Relaxed structures: Be3HgTe4

In Be3HgTe4, a fraction x of the Te atoms was replaced by S. Every composition used one cell of 8 atoms with 4 of these sites, and the atoms and the lattice relaxed.

Be3HgTe4 (P-43m), relaxed in WC (GPAW):
{"group": "P-43m", "cell": {"a": 5.848}, "sites": [["Be", "3d", 0, 0, 0.5], ["Hg", "1b", 0.5, 0.5, 0.5], ["Te", "4e", 0.2302, 0.2302, 0.7698]]}

Be3HgTe4 (P-43m), relaxed in r2SCAN+rVV10 (our DFT code):
{"group": "P-43m", "cell": {"a": 5.868}, "sites": [["Be", "3d", 0, 0, 0.5], ["Hg", "1b", 0.5, 0.5, 0.5], ["Te", "4e", 0.2308, 0.2308, 0.7692]]}

Be3HgTe3S (R3m), relaxed in PBEsol (our DFT code):
{"group": "R3m", "cell": {"a": 7.983, "c": 9.852}, "sites": [["Be", "9b", 0.1792, 0.3585, 0.8386], ["Hg", "3a", 0, 0, 0.4834], ["S", "3a", 0, 0, 0.2261], ["Te", "9b", 0.1802, 0.3603, 0.5916]]}

Be3HgTe3S (R3m), relaxed in r2SCAN (our DFT code):
{"group": "R3m", "cell": {"a": 8.059, "c": 9.946}, "sites": [["Be", "9b", 0.1792, 0.3585, 0.8382], ["Hg", "3a", 0, 0, 0.4848], ["S", "3a", 0, 0, 0.2265], ["Te", "9b", 0.1798, 0.3596, 0.5914]]}

Be3HgTe2S2 (Cmm2), relaxed in PBEsol (our DFT code):
{"group": "Cmm2", "cell": {"a": 7.721, "b": 7.81, "c": 5.45}, "sites": [["Be", "2b", 0, 0.5, 0.4638], ["Be", "4c", 0.25, 0.25, 0.0342], ["Hg", "2a", 0, 0, 0.463], ["S", "4e", 0, 0.2777, 0.2285], ["Te", "4d", 0.2309, 0.5, 0.774]]}

Be3HgTe2S2 (Cmm2), relaxed in r2SCAN (our DFT code):
{"group": "Cmm2", "cell": {"a": 7.796, "b": 7.88, "c": 5.498}, "sites": [["Be", "2b", 0, 0.5, 0.4626], ["Be", "4c", 0.25, 0.25, 0.0327], ["Hg", "2a", 0, 0, 0.466], ["S", "4e", 0, 0.2774, 0.2294], ["Te", "4d", 0.2312, 0.5, 0.7735]]}

Be3HgTe2S2 (Cmm2), relaxed in WC (GPAW):
{"group": "Cmm2", "cell": {"a": 7.743, "b": 7.831, "c": 5.46}, "sites": [["Be", "2b", 0, 0.5, 0.4633], ["Be", "4c", 0.25, 0.25, 0.0339], ["Hg", "2a", 0, 0, 0.4647], ["S", "4e", 0, 0.2778, 0.2282], ["Te", "4d", 0.2306, 0.5, 0.7739]]}

Be3HgTe2S2 (Cmm2), relaxed in r2SCAN+rVV10 (our DFT code):
{"group": "Cmm2", "cell": {"a": 7.76, "b": 7.855, "c": 5.476}, "sites": [["Be", "2b", 0, 0.5, 0.4639], ["Be", "4c", 0.25, 0.25, 0.0333], ["Hg", "2a", 0, 0, 0.4635], ["S", "4e", 0, 0.2778, 0.2294], ["Te", "4d", 0.2318, 0.5, 0.7736]]}

Be3HgTeS3 (R3m), relaxed in PBEsol (our DFT code):
{"group": "R3m", "cell": {"a": 7.512, "c": 9.108}, "sites": [["Be", "9b", 0.0222, 0.5111, 0.4954], ["Hg", "3a", 0, 0, 0.5201], ["S", "9b", 0.185, 0.37, 0.5881], ["Te", "3a", 0, 0, 0.2296]]}

Be3HgTeS3 (R3m), relaxed in r2SCAN (our DFT code):
{"group": "R3m", "cell": {"a": 7.573, "c": 9.199}, "sites": [["Be", "9b", 0.0224, 0.5112, 0.4965], ["Hg", "3a", 0, 0, 0.5181], ["S", "9b", 0.1847, 0.3695, 0.5876], ["Te", "3a", 0, 0, 0.2296]]}

Be3HgS4 (P-43m), relaxed in r2SCAN+rVV10 (our DFT code):
{"group": "P-43m", "cell": {"a": 5.129}, "sites": [["Be", "3d", 0, 0, 0.5], ["Hg", "1b", 0.5, 0.5, 0.5], ["S", "4e", 0.2244, 0.2244, 0.7756]]}
